Relaxed structures: CoPt2Cu

One point defect at a time was put into CoPt2Cu: Cu vacancy; Pt vacancy. The perfect cell has 32 atoms. Its lattice was held, and the atoms relaxed.

A neutral Cu vacancy in CoPt2Cu (Pmmm), 32-atom cell, spin-polarized, relaxed in PBEsol:
{"group": "Fmmm", "cell": {"a": 10.821, "b": 10.827, "c": 14.337}, "sites": [["Co", "8d", 0.25, 0, 0.25], ["Co", "8e", 0.25, 0.25, 0], ["Co", "8f", 0.25, 0.25, 0.25], ["Co", "8g", 0.2498, 0, 0], ["Cu", "4a", 0, 0, 0], ["Cu", "8c", 0, 0.25, 0.25], ["Cu", "8h", 0, 0.2493, 0.5], ["Cu", "8i", 0, 0, 0.2507], ["Pt", "32p", 0.1248, 0.1236, 0.3772], ["Pt", "32p", 0.1264, 0.1254, 0.1251]]}

A neutral Pt vacancy in CoPt2Cu (Pmmm), 32-atom cell, spin-polarized, relaxed in PBEsol:
{"group": "Fmm2", "cell": {"a": 10.827, "b": 14.337, "c": 10.821}, "sites": [["Co", "16e", 0.123, 0.1236, 0.2504], ["Co", "16e", 0.125, 0.1251, 0.7501], ["Cu", "16e", 0.1209, 0.1212, 0.4961], ["Cu", "16e", 0.1255, 0.1247, 0.0008], ["Pt", "4a", 0, 0, 0.1348], ["Pt", "4a", 0, 0, 0.6275], ["Pt", "4a", 0, 0, 0.8764], ["Pt", "8b", 0.25, 0.25, 0.127], ["Pt", "8b", 0.25, 0.25, 0.3749], ["Pt", "8c", 0, 0.2487, 0.6253], ["Pt", "8c", 0, 0.2488, 0.3734], ["Pt", "8d", 0.2458, 0, 0.3726], ["Pt", "8d", 0.2496, 0, 0.6257]]}
